Relaxed structures: Pb4SnSe4Te

Films of Pb4SnSe4Te with (010) faces were cut to different thicknesses. Each has the bulk's composition, and bare surfaces. Indices refer to the conventional cell of the ordered crystal (Cm). On the hexagonal axes of the simpler crystal in which Sn and Pb aren't told apart, (010) is of the type {11-20}. The in-plane lattice was held at the bulk's, and all atoms relaxed.

The (010) surface of Pb4SnSe4Te (Cm), 4.3 Å film, relaxed in HSE06:
20
Lattice="18.1053 0.0017 0 -1.0648 7.5268 0 0 0 15.1703" pbc="T T F"
Te 1.641 1.588 6.472
Pb 6.983 2.107 6.526
Pb 14.383 0.795 6.569
Pb 17.552 3.89 6.638
Pb 10.148 5.223 6.559
Sn 2.806 6.584 6.647
Se 12.177 3.089 6.839
Se 15.344 6.161 6.808
Se 4.759 4.453 6.865
Se 7.93 7.517 6.863
Se 5.291 0.689 8.305
Se 8.463 3.754 8.307
Se 11.645 6.853 8.331
Se 15.876 2.398 8.362
Pb 18.084 0.127 8.533
Sn 3.338 2.82 8.523
Pb 10.681 1.459 8.611
Pb 13.85 4.558 8.601
Pb 6.451 5.87 8.645
Te 1.109 5.351 8.698

The (010) surface of Pb4SnSe4Te (Cm), 4.3 Å film, relaxed in PBEsol:
20
Lattice="17.8874 -0.0028 0 -1.0538 7.443 0 0 0 15.1703" pbc="T T F"
Te 1.666 1.529 6.427
Pb 14.181 0.831 6.591
Pb 6.843 2.116 6.554
Pb 9.986 5.206 6.562
Pb 17.315 3.849 6.692
Se 15.189 6.044 6.738
Sn 2.735 6.568 6.673
Se 12.063 3.026 6.82
Se 4.737 4.357 6.794
Se 7.868 7.395 6.847
Se 8.395 3.674 8.323
Se 5.264 0.636 8.377
Se 15.716 2.323 8.432
Se 11.537 6.747 8.35
Pb 17.842 0.128 8.478
Sn 3.262 2.846 8.497
Pb 10.513 1.485 8.608
Pb 13.654 4.552 8.579
Pb 6.316 5.838 8.616
Te 1.139 5.25 8.743

The (010) surface of Pb4SnSe4Te (Cm), 4.3 Å film, relaxed in r2SCAN:
20
Lattice="18.1176 0.0049 0 -1.0641 7.542 0 0 0 15.1703" pbc="T T F"
Pb 14.399 0.799 6.528
Te 1.628 1.601 6.485
Pb 7.006 2.096 6.483
Pb 10.167 5.227 6.52
Pb -0.55 3.906 6.605
Sn 2.818 6.562 6.619
Se 15.34 6.194 6.846
Se 12.177 3.113 6.878
Se 4.76 4.464 6.911
Se 7.932 7.54 6.901
Se 5.292 0.693 8.259
Se 15.872 2.423 8.324
Se 8.464 3.769 8.27
Se 11.645 6.884 8.292
Pb -0.018 0.135 8.565
Sn 3.35 2.791 8.551
Pb 13.867 4.57 8.642
Pb 10.699 1.456 8.65
Te 1.096 5.372 8.685
Pb 6.474 5.867 8.687

The (010) surface of Pb4SnSe4Te (Cm), 6.5 Å film, relaxed in HSE06:
30
Lattice="18.1053 0.0017 0 -1.0648 7.5268 0 0 0 17.3406" pbc="T T F"
Te 1.529 1.664 6.417
Se 8.919 0.159 6.566
Pb 14.493 0.586 6.632
Pb 7.082 2.034 6.616
Se 12.071 3.178 6.576
Pb -0.502 3.621 6.572
Pb 10.259 5.069 6.627
Se 15.233 6.205 6.588
Sn 3.075 6.579 6.597
Se 4.665 4.622 6.663
Pb 18.001 0.053 8.67
Se 5.311 0.77 8.67
Pb 10.641 1.525 8.67
Se 15.882 2.304 8.67
Sn 3.18 3.039 8.67
Se 8.472 3.759 8.67
Pb 13.795 4.543 8.67
Te 1.117 5.36 8.67
Pb 6.461 6.054 8.67
Se 11.642 6.793 8.67
Pb 14.493 0.586 10.709
Pb 7.082 2.034 10.725
Se 4.665 4.622 10.677
Pb 10.259 5.069 10.714
Sn 3.075 6.579 10.744
Se 8.919 0.159 10.774
Se 12.071 3.178 10.765
Pb -0.502 3.621 10.768
Se 15.233 6.205 10.753
Te 1.529 1.664 10.924

The (010) surface of Pb4SnSe4Te (Cm), 6.5 Å film, relaxed in PBEsol:
30
Lattice="17.8874 -0.0028 0 -1.0538 7.443 0 0 0 17.3406" pbc="T T F"
Te 1.527 1.625 6.448
Se 8.827 0.132 6.583
Pb 6.99 2.04 6.625
Se 11.939 3.118 6.597
Pb 17.359 3.594 6.595
Pb 10.115 5.034 6.646
Se 15.062 6.108 6.606
Sn 3.022 6.552 6.623
Pb 14.297 0.595 6.65
Se 4.61 4.554 6.677
Pb 17.793 0.03 8.67
Se 5.257 0.784 8.67
Pb 10.518 1.489 8.67
Se 15.691 2.27 8.67
Sn 3.165 2.998 8.67
Se 8.371 3.713 8.67
Pb 13.634 4.47 8.67
Te 1.105 5.292 8.67
Pb 6.381 5.972 8.67
Se 11.504 6.711 8.67
Pb 14.297 0.595 10.691
Pb 6.99 2.04 10.715
Se 11.939 3.118 10.744
Pb 17.359 3.594 10.746
Se 4.61 4.554 10.663
Pb 10.115 5.034 10.694
Se 15.062 6.108 10.734
Sn 3.022 6.552 10.717
Se 8.827 0.132 10.758
Te 1.527 1.625 10.893

The (010) surface of Pb4SnSe4Te (Cm), 6.5 Å film, relaxed in r2SCAN:
30
Lattice="18.1176 0.0049 0 -1.0641 7.542 0 0 0 17.3406" pbc="T T F"
Te 1.524 1.672 6.412
Se 8.927 0.157 6.565
Pb 14.492 0.593 6.626
Pb 7.088 2.047 6.61
Se 12.081 3.184 6.577
Pb 17.601 3.643 6.572
Pb 10.263 5.086 6.619
Se 15.24 6.22 6.588
Sn 3.093 6.599 6.591
Se 4.672 4.626 6.667
Pb 18.017 0.049 8.67
Se 5.32 0.777 8.67
Pb 10.657 1.52 8.67
Se 15.884 2.307 8.67
Sn 3.187 3.036 8.67
Se 8.483 3.769 8.67
Pb 13.811 4.544 8.67
Te 1.126 5.376 8.67
Pb 6.482 6.059 8.67
Se 11.647 6.806 8.67
Pb 14.492 0.593 10.715
Pb 7.088 2.047 10.73
Se 4.672 4.626 10.673
Pb 10.263 5.086 10.722
Sn 3.093 6.599 10.75
Se 8.927 0.157 10.776
Se 12.081 3.184 10.764
Pb 17.601 3.643 10.769
Se 15.24 6.22 10.752
Te 1.524 1.672 10.928

The (010) surface of Pb4SnSe4Te (Cm), 8.7 Å film, relaxed in HSE06:
40
Lattice="18.1053 0.0017 0 -1.0648 7.5268 0 0 0 19.5109" pbc="T T F"
Te 1.626 1.592 6.281
Pb 14.406 0.718 6.532
Pb 7.04 2.106 6.471
Pb 17.512 3.771 6.478
Pb 10.187 5.175 6.523
Sn 2.927 6.611 6.507
Se 8.999 0.022 6.639
Se 12.159 3.078 6.625
Se 4.783 4.541 6.6
Se 15.289 6.108 6.554
Pb 18.059 0.066 8.339
Se 5.297 0.743 8.277
Sn 3.306 2.933 8.292
Se 8.46 3.778 8.328
Se 15.892 2.349 8.359
Pb 13.827 4.543 8.448
Se 11.64 6.828 8.35
Pb 10.651 1.497 8.473
Te 1.096 5.319 8.466
Pb 6.419 5.982 8.486
Te 1.628 1.556 11.045
Pb 6.951 2.218 11.025
Pb 10.119 5.26 11.038
Pb 14.36 0.78 11.063
Se 8.992 0.014 11.183
Se 12.172 3.065 11.16
Pb 17.527 3.829 11.172
Se 4.764 4.507 11.234
Se 15.36 6.112 11.152
Sn 2.774 6.696 11.219
Se 5.316 0.778 12.911
Se 8.466 3.785 12.872
Se 11.627 6.842 12.886
Pb 18.045 0.008 13.033
Pb 10.72 1.411 12.988
Se 15.821 2.345 12.957
Sn 3.459 2.847 13.004
Pb 13.874 4.481 12.979
Pb 6.508 5.87 13.04
Te 1.093 5.355 13.23

The (010) surface of Pb4SnSe4Te (Cm), 8.7 Å film, relaxed in PBEsol:
40
Lattice="17.8874 -0.0028 0 -1.0538 7.443 0 0 0 19.5109" pbc="T T F"
Te 1.643 1.544 6.33
Se 15.116 5.992 6.526
Se 8.911 0.007 6.602
Pb 6.892 2.125 6.641
Se 12.033 3.01 6.601
Pb 17.269 3.726 6.615
Se 4.746 4.476 6.592
Pb 14.2 0.74 6.674
Pb 10.029 5.157 6.651
Sn 2.866 6.622 6.657
Pb 17.813 0.028 8.356
Sn 3.279 2.947 8.351
Se 5.245 0.717 8.521
Pb 10.509 1.48 8.477
Se 15.726 2.289 8.542
Se 8.385 3.716 8.493
Pb 13.645 4.481 8.461
Pb 6.34 5.939 8.494
Se 11.521 6.722 8.517
Te 1.108 5.236 8.606
Te 1.635 1.514 10.905
Pb 6.867 2.218 11.017
Se 12.048 3.001 10.994
Se 4.718 4.439 10.99
Pb 9.982 5.202 11.034
Se 15.199 6.01 10.969
Se 7.858 7.438 11.018
Pb 14.172 0.76 11.05
Pb 17.286 3.75 11.155
Sn 2.752 6.669 11.16
Pb 13.673 4.461 12.836
Pb 17.796 0.005 12.896
Se 5.273 0.755 12.919
Pb 10.555 1.435 12.86
Sn 3.393 2.9 12.854
Se 8.385 3.728 12.908
Pb 6.366 5.847 12.87
Se 11.506 6.732 12.91
Se 15.643 2.27 12.984
Te 1.117 5.265 13.181

The (010) surface of Pb4SnSe4Te (Cm), 8.7 Å film, relaxed in r2SCAN:
40
Lattice="18.1176 0.0049 0 -1.0641 7.542 0 0 0 19.5109" pbc="T T F"
Te 1.625 1.595 6.284
Pb 14.414 0.729 6.53
Pb 7.051 2.111 6.458
Pb 17.515 3.781 6.468
Pb 10.198 5.19 6.516
Sn 2.938 6.622 6.488
Se 12.165 3.087 6.648
Se 4.797 4.548 6.617
Se 15.293 6.125 6.568
Se 9.005 0.02 6.665
Se 5.301 0.744 8.266
Sn 3.311 2.934 8.3
Se 8.466 3.789 8.327
Pb 18.069 0.067 8.355
Se 15.903 2.361 8.37
Se 11.649 6.849 8.354
Pb 10.657 1.502 8.503
Pb 13.836 4.556 8.475
Te 1.1 5.329 8.455
Pb 6.423 5.993 8.518
Pb 14.369 0.785 11.036
Pb 6.955 2.222 10.993
Pb 10.125 5.273 11.008
Te 1.632 1.558 11.056
Se 15.371 6.132 11.141
Se 8.998 0.018 11.184
Se 12.181 3.078 11.157
Pb 17.537 3.838 11.156
Se 4.769 4.515 11.245
Sn 2.779 6.705 11.211
Se 8.473 3.791 12.846
Se 5.329 0.777 12.894
Se 15.825 2.354 12.942
Se 11.633 6.858 12.863
Pb 18.047 0.01 13.043
Pb 10.73 1.419 12.995
Sn 3.47 2.851 13.023
Pb 13.882 4.5 12.981
Pb 6.519 5.882 13.053
Te 1.093 5.366 13.227
